Tetragonal Ag9InSnSb from first principles

The starting structure is that of Ag3In (Pm-3m), with 1/3 of the In replaced by Sn and 1/3 of the In replaced by Sb in one ordered arrangement.

How was it computed?
PBE: plane-wave DFT (VASP), gave the structure
SevenNet-l3i5: machine-learned potential, relaxed for itself

Computing times, on virtual CPUs of a shared server
Method | k-points | One run
PBE (VASP) | 7×7×3 | 3.9 min on 1 CPU
r2SCAN+rVV10 (VASP) | 7×7×3 | 6.5 min on 4 CPUs
SevenNet-l3i5 | n/a | under 1 s on 1 CPU
One run is the wall time to compute the 12-atom cell from scratch, at fixed geometry with those k-points, plus any analysis of its bands, orbitals and charges, which differs between methods.

The density of states is a broadened average over interpolated bands, and can be 20% or more from the value at the Fermi level itself. The k-mesh alone can make changes of about 3% in the density of states, so its trend here is hardly resolved.

Where are the atoms?
The crystal is tetragonal (P4mm). Its primitive cell in fractional coordinates:
a, b, c = 4.237, 4.237, 12.978 Å; α, β, γ = 90°, 90°, 90°
Ag 0 0.5 0.1647
Ag 0.5 0.5 0.9977
Ag 0.5 0 0.1647
Ag 0 0.5 0.5039
Ag 0.5 0.5 0.336
Ag 0.5 0 0.5039
Ag 0 0.5 0.8313
Ag 0.5 0.5 0.6668
Ag 0.5 0 0.8313
In 0 0 0.6674
Sn 0 0 0.9989
Sb 0 0 0.3334

What is known of its stability?
At 0 K, SevenNet-l3i5 finds no imaginary vibration in a supercell of 48 atoms.

What does the calculation predict?
Property | Method and value
Formation energy (eV/atom) | PBE gives −0.006, SevenNet-l3i5 gives −0.004
Volume per atom (Å³) | PBE gives 19.42, SevenNet-l3i5 gives 19.55
Bulk modulus (GPa) | SevenNet-l3i5 gives 77
Density of states within 0.4 eV of E_F (states/eV per atom) | PBE gives 0.31

It has no band gap in PBE.